Relaxed structures: InGa3Al2N6

One point defect at a time was put into InGa3Al2N6: N vacancy (site 4 of 6); Ga vacancy (site 1 of 3); Cu interstitial. The perfect cell has 24 atoms. Its lattice was held, and the atoms relaxed.

InGa3Al2N6 (Pm), relaxed in r2SCAN (VASP):
{"group": "Pm", "cell": {"a": 5.566, "b": 3.207, "c": 7.885, "beta": 90.15}, "sites": [["Al", "1b", 0.1706, 0.5, 0.3326], ["Al", "1b", 0.496, 0.5, 0.9998], ["Ga", "1a", 0.0061, 0, 0.0108], ["Ga", "1a", 0.3325, 0, 0.669], ["Ga", "1a", 0.6607, 0, 0.321], ["In", "1b", 0.8313, 0.5, 0.6639], ["N", "1a", 0.0209, 0, 0.7676], ["N", "1a", 0.3257, 0, 0.4157], ["N", "1a", 0.6575, 0, 0.0722], ["N", "1b", 0.1799, 0.5, 0.0939], ["N", "1b", 0.4797, 0.5, 0.7608], ["N", "1b", 0.8392, 0.5, 0.3927]]}

InGa3Al2N6 (Pm), relaxed in PBEsol (VASP):
{"group": "Pm", "cell": {"a": 5.561, "b": 3.205, "c": 7.875, "beta": 90.11}, "sites": [["Al", "1b", 0.1703, 0.5, 0.333], ["Al", "1b", 0.4964, 0.5, 0.9998], ["Ga", "1a", 0.006, 0, 0.0106], ["Ga", "1a", 0.3328, 0, 0.6687], ["Ga", "1a", 0.6605, 0, 0.3215], ["In", "1b", 0.8315, 0.5, 0.664], ["N", "1a", 0.0212, 0, 0.7674], ["N", "1a", 0.3264, 0, 0.4161], ["N", "1a", 0.6586, 0, 0.0727], ["N", "1b", 0.1788, 0.5, 0.0933], ["N", "1b", 0.4796, 0.5, 0.76], ["N", "1b", 0.8378, 0.5, 0.393]]}

A neutral N vacancy (site 4 of 6) in InGa3Al2N6 (Pm), 24-atom cell, spin-polarized, relaxed in r2SCAN (VASP):
23
Lattice="0 -6.4139 0 5.5657 -3.207 0.0036 -0.0252 3.207 7.8847" pbc="T T T"
Al 2.793 -8.012 0.012
Al 2.793 -4.815 0.012
N 5.476 -6.414 1.803
N 5.443 -3.207 1.826
N 2.904 -4.831 1.901
N 2.904 -1.583 1.901
Ga 3.704 -3.207 2.589
Ga 3.777 -6.414 2.674
In 0.935 -4.814 2.65
In 0.935 -1.6 2.65
N 3.703 -3.207 4.594
N 0.86 -4.808 4.788
N 0.86 -1.606 4.788
Al 4.604 -4.756 5.256
Al 4.604 -1.658 5.256
Ga 1.84 -3.207 5.36
Ga 1.925 0 5.371
N 4.524 -4.819 7.127
N 4.524 -1.595 7.127
N 1.874 -3.207 7.316
N 1.868 0 7.356
Ga 5.503 -6.414 7.798
Ga 5.508 -3.207 7.79

A neutral N vacancy (site 4 of 6) in InGa3Al2N6 (Pm), 24-atom cell, spin-polarized, relaxed in PBEsol (VASP):
23
Lattice="0 -6.4095 0 5.5608 -3.2047 0.0052 -0.0229 3.2047 7.8752" pbc="T T T"
Al 2.788 -8.007 0.012
Al 2.788 -4.812 0.012
N 5.463 -6.409 1.808
N 5.436 -3.205 1.827
N 2.9 -4.826 1.907
N 2.9 -1.584 1.907
In 0.931 -4.81 2.648
Ga 3.699 -3.205 2.592
In 0.931 -1.599 2.648
Ga 3.761 -6.409 2.669
N 3.701 -3.205 4.586
N 0.876 -4.806 4.781
N 0.876 -1.603 4.781
Al 4.603 -4.762 5.246
Al 4.603 -1.647 5.246
Ga 1.847 -3.205 5.351
Ga 1.928 0 5.358
N 4.528 -4.816 7.125
N 4.528 -1.594 7.125
N 1.868 -3.205 7.305
N 1.862 0 7.339
Ga 5.501 -6.409 7.792
Ga 5.503 -3.205 7.78

A neutral Ga vacancy (site 1 of 3) in InGa3Al2N6 (Pm), 24-atom cell, spin-polarized, relaxed in r2SCAN (VASP):
23
Lattice="0 -6.4139 0 5.5657 -3.207 0.0036 -0.0252 3.207 7.8847" pbc="T T T"
Al 2.805 -4.79 0.015
Al 2.805 -1.624 0.015
N 5.44 -6.414 1.833
N 2.885 -4.814 1.883
N 2.885 -1.599 1.883
N 5.428 -3.207 2.081
Ga 3.705 -6.414 2.603
Ga 3.643 -3.207 2.609
In 0.949 -4.777 2.656
In 0.949 -1.637 2.656
N 3.739 -6.414 4.6
N 3.725 -3.207 4.562
N 0.885 -4.808 4.796
N 0.885 -1.606 4.796
Al 4.596 -4.801 5.232
Al 4.596 -1.613 5.232
Ga 1.863 -3.207 5.379
Ga 1.875 0 5.358
N 4.448 -4.636 7.081
N 4.448 -1.778 7.081
N 2.108 -3.207 7.267
N 1.89 0 7.319
Ga 5.533 -3.207 7.81

A neutral Ga vacancy (site 1 of 3) in InGa3Al2N6 (Pm), 24-atom cell, spin-polarized, relaxed in PBEsol (VASP):
23
Lattice="0 -6.4095 0 5.5608 -3.2047 0.0052 -0.0229 3.2047 7.8752" pbc="T T T"
Al 2.806 -4.785 0.023
Al 2.806 -1.624 0.023
N 5.43 -6.409 1.845
N 2.873 -4.811 1.901
N 2.873 -1.598 1.901
N 5.408 -3.205 1.968
Ga 3.692 -6.409 2.617
In 0.925 -4.806 2.647
Ga 3.662 -3.205 2.604
In 0.925 -1.604 2.647
N 3.735 -6.409 4.601
N 3.728 -3.205 4.565
N 0.896 -4.805 4.789
N 0.896 -1.604 4.789
Al 4.601 -4.801 5.236
Al 4.601 -1.609 5.236
Ga 1.869 -3.205 5.362
Ga 1.878 0 5.355
N 4.458 -4.633 7.086
N 4.458 -1.776 7.086
N 2.113 -3.205 7.248
N 1.884 0 7.314
Ga 5.53 -3.205 7.808

A neutral Cu interstitial in InGa3Al2N6 (Pm), 24-atom cell, relaxed in r2SCAN (VASP):
25
Lattice="0 -6.4139 0 5.5657 -3.207 0.0036 -0.0252 3.207 7.8847" pbc="T T T"
N 5.477 -6.419 1.742
N 5.477 -3.33 1.742
N 2.908 -4.875 1.788
N 2.916 -1.668 1.797
Ga 3.759 -6.522 2.469
In 0.838 -4.875 2.508
Ga 3.759 -3.227 2.469
In 0.986 -1.668 2.637
Cu 2.808 -4.875 3.915
N 3.847 -6.49 4.581
N 3.847 -3.259 4.581
N 0.881 -4.875 4.783
N 0.95 -1.668 4.767
Al 4.635 -1.668 5.218
Al 4.739 -4.875 5.295
Ga 1.871 -3.234 5.372
Ga 1.871 -0.101 5.372
N 4.591 -4.875 7.131
N 4.554 -1.668 7.083
N 1.918 -3.271 7.291
N 1.918 -0.065 7.291
Ga 5.536 -3.243 7.734
Ga 5.536 -0.092 7.734
Al 2.809 -1.668 7.824
Al 2.814 1.539 7.813

A neutral Cu interstitial in InGa3Al2N6 (Pm), 24-atom cell, relaxed in PBEsol (VASP):
25
Lattice="0 -6.4095 0 5.5608 -3.2047 0.0052 -0.0229 3.2047 7.8752" pbc="T T T"
N 5.47 -6.411 1.739
N 5.47 -3.332 1.739
N 2.899 -4.871 1.805
N 2.911 -1.666 1.803
Ga 3.757 -6.522 2.472
In 0.826 -4.871 2.501
Ga 3.757 -3.22 2.472
In 0.983 -1.666 2.634
Cu 2.802 -4.871 3.911
N 3.839 -6.486 4.569
N 3.839 -3.256 4.569
N 0.896 -4.871 4.768
N 0.959 -1.666 4.755
Al 4.637 -1.666 5.206
Al 4.737 -4.871 5.286
Ga 1.877 -3.225 5.368
Ga 1.877 -0.108 5.368
N 4.595 -4.871 7.129
N 4.559 -1.666 7.077
N 1.913 -3.267 7.283
N 1.913 -0.066 7.283
Ga 5.535 -3.241 7.723
Ga 5.535 -0.092 7.723
Al 2.809 -1.666 7.823
Al 2.813 1.538 7.804
